Relaxed structures: Sc2Ru3In

Films of Sc2Ru3In with (100) faces were cut to different thicknesses. Each has the bulk's composition, and bare surfaces. Indices refer to the conventional cell of the ordered crystal (Cmmm). On the cubic axes of the simpler crystal in which Sc and In aren't told apart, (100) is of the type {110}. The in-plane lattice was held at the bulk's, and all atoms relaxed.

Sc2Ru3In (Cmmm), relaxed in r2SCAN+D3(BJ)-ATM:
{"group": "Cmmm", "cell": {"a": 4.432, "b": 13.479, "c": 3.249}, "sites": [["In", "2a", 0, 0, 0], ["Ru", "2c", 0, 0.5, 0.5], ["Ru", "4j", 0, 0.1682, 0.5], ["Sc", "4i", 0, 0.3356, 0]]}

The (100) surface of Sc2Ru3In (Cmmm), 4.4 Å film, relaxed in r2SCAN:
12
Lattice="3.2578 0 0 0 13.5163 0 0 0 15.2065" pbc="T T F"
Sc 0 2.103 6.102
Sc 0 11.414 6.102
Ru 1.629 0 6.219
In 0 6.758 6.67
Ru 1.629 4.45 7.066
Ru 1.629 9.067 7.066
Ru 1.629 2.308 8.141
Ru 1.629 11.208 8.141
In 0 0 8.536
Ru 1.629 6.758 8.987
Sc 0 4.655 9.105
Sc 0 8.861 9.105

The (100) surface of Sc2Ru3In (Cmmm), 4.4 Å film, relaxed in PBEsol:
12
Lattice="3.2387 0 0 0 13.4005 0 0 0 15.2065" pbc="T T F"
Sc 0 2.112 6.134
Sc 0 11.289 6.134
Ru 1.619 0 6.315
In 0 6.7 6.586
Ru 1.619 4.436 7.055
Ru 1.619 8.964 7.055
Ru 1.619 2.264 8.151
Ru 1.619 11.137 8.151
In 0 0 8.621
Ru 1.619 6.7 8.891
Sc 0 4.588 9.072
Sc 0 8.812 9.072

The (100) surface of Sc2Ru3In (Cmmm), 4.4 Å film, relaxed in r2SCAN+D3(BJ)-ATM:
12
Lattice="3.2487 0 0 0 13.4788 0 0 0 15.2065" pbc="T T F"
Sc 0 2.101 6.104
Sc 0 11.378 6.104
Ru 1.624 0 6.234
In 0 6.739 6.653
Ru 1.624 4.435 7.056
Ru 1.624 9.044 7.056
Ru 1.624 2.304 8.151
Ru 1.624 11.174 8.151
In 0 0 8.553
Ru 1.624 6.739 8.972
Sc 0 4.639 9.102
Sc 0 8.84 9.102

The (100) surface of Sc2Ru3In (Cmmm), 6.6 Å film, relaxed in r2SCAN:
18
Lattice="3.2578 0 0 0 13.5163 0 0 0 17.413" pbc="T T F"
In 0 6.758 6.379
Ru 1.629 0 6.485
Sc 0 2.218 6.529
Sc 0 11.299 6.529
Ru 1.629 4.47 6.582
Ru 1.629 9.047 6.582
In 0 0 8.706
Ru 1.629 2.258 8.706
Sc 0 4.564 8.706
Ru 1.629 6.758 8.706
Sc 0 8.953 8.706
Ru 1.629 11.258 8.706
Ru 1.629 4.47 10.831
Ru 1.629 9.047 10.831
Ru 1.629 0 10.928
Sc 0 2.218 10.884
Sc 0 11.299 10.884
In 0 6.758 11.034

The (100) surface of Sc2Ru3In (Cmmm), 6.6 Å film, relaxed in PBEsol:
18
Lattice="3.2387 0 0 0 13.4005 0 0 0 17.413" pbc="T T F"
In 0 6.7 6.372
Ru 1.619 0 6.517
Sc 0 2.197 6.522
Sc 0 11.203 6.522
Ru 1.619 4.426 6.618
Ru 1.619 8.974 6.618
In 0 0 8.706
Ru 1.619 2.248 8.706
Sc 0 4.532 8.706
Ru 1.619 6.7 8.706
Sc 0 8.869 8.706
Ru 1.619 11.153 8.706
Ru 1.619 4.426 10.795
Ru 1.619 8.974 10.795
Ru 1.619 0 10.896
Sc 0 2.197 10.891
Sc 0 11.203 10.891
In 0 6.7 11.041

The (100) surface of Sc2Ru3In (Cmmm), 6.6 Å film, relaxed in r2SCAN+D3(BJ)-ATM:
18
Lattice="3.2487 0 0 0 13.4788 0 0 0 17.413" pbc="T T F"
In 0 6.739 6.38
Ru 1.624 0 6.486
Sc 0 2.212 6.529
Sc 0 11.267 6.529
Ru 1.624 4.456 6.583
Ru 1.624 9.023 6.583
In 0 0 8.706
Ru 1.624 2.253 8.706
Sc 0 4.552 8.706
Ru 1.624 6.739 8.706
Sc 0 8.927 8.706
Ru 1.624 11.226 8.706
Ru 1.624 4.456 10.83
Ru 1.624 9.023 10.83
Ru 1.624 0 10.927
Sc 0 2.212 10.884
Sc 0 11.267 10.884
In 0 6.739 11.033

The (100) surface of Sc2Ru3In (Cmmm), 8.8 Å film, relaxed in r2SCAN:
24
Lattice="3.2578 0 0 0 13.5163 0 0 0 19.6195" pbc="T T F"
In 0 6.758 6.379
Ru 1.629 0 6.497
Sc 0 2.228 6.511
Sc 0 11.288 6.511
Ru 1.629 4.457 6.568
Ru 1.629 9.06 6.568
In 0 0 8.713
Ru 1.629 2.264 8.676
Sc 0 4.549 8.699
Ru 1.629 6.758 8.688
Sc 0 8.967 8.699
Ru 1.629 11.252 8.676
Ru 1.629 0 10.931
Sc 0 2.209 10.92
Ru 1.629 4.494 10.944
In 0 6.758 10.906
Ru 1.629 9.022 10.944
Sc 0 11.308 10.92
Ru 1.629 2.302 13.051
Sc 0 4.53 13.109
Ru 1.629 6.758 13.123
Sc 0 8.986 13.109
Ru 1.629 11.215 13.051
In 0 0 13.24

The (100) surface of Sc2Ru3In (Cmmm), 8.8 Å film, relaxed in PBEsol:
24
Lattice="3.2387 0 0 0 13.4005 0 0 0 19.6195" pbc="T T F"
In 0 6.7 6.371
Sc 0 2.214 6.499
Sc 0 11.186 6.499
Ru 1.619 0 6.551
Ru 1.619 4.421 6.639
Ru 1.619 8.979 6.639
In 0 0 8.731
Ru 1.619 2.251 8.659
Sc 0 4.514 8.731
Ru 1.619 6.7 8.683
Sc 0 8.887 8.731
Ru 1.619 11.15 8.659
Ru 1.619 0 10.936
Sc 0 2.186 10.889
In 0 6.7 10.888
Sc 0 11.214 10.889
Ru 1.619 4.449 10.96
Ru 1.619 8.951 10.96
Ru 1.619 2.279 12.981
Ru 1.619 11.122 12.981
Sc 0 4.486 13.12
Ru 1.619 6.7 13.069
Sc 0 8.914 13.12
In 0 0 13.249

The (100) surface of Sc2Ru3In (Cmmm), 8.8 Å film, relaxed in r2SCAN+D3(BJ)-ATM:
24
Lattice="3.2487 0 0 0 13.4788 0 0 0 19.6195" pbc="T T F"
In 0 6.739 6.38
Ru 1.624 0 6.504
Sc 0 2.222 6.516
Sc 0 11.256 6.516
Ru 1.624 4.442 6.57
Ru 1.624 9.036 6.57
In 0 0 8.719
Ru 1.624 2.259 8.683
Sc 0 4.536 8.7
Ru 1.624 6.739 8.687
Sc 0 8.942 8.7
Ru 1.624 11.22 8.683
Ru 1.624 0 10.932
Sc 0 2.203 10.919
Ru 1.624 4.48 10.937
In 0 6.739 10.901
Ru 1.624 8.998 10.937
Sc 0 11.276 10.919
Ru 1.624 2.297 13.05
Ru 1.624 11.182 13.05
Sc 0 4.517 13.103
Ru 1.624 6.739 13.115
Sc 0 8.962 13.103
In 0 0 13.24
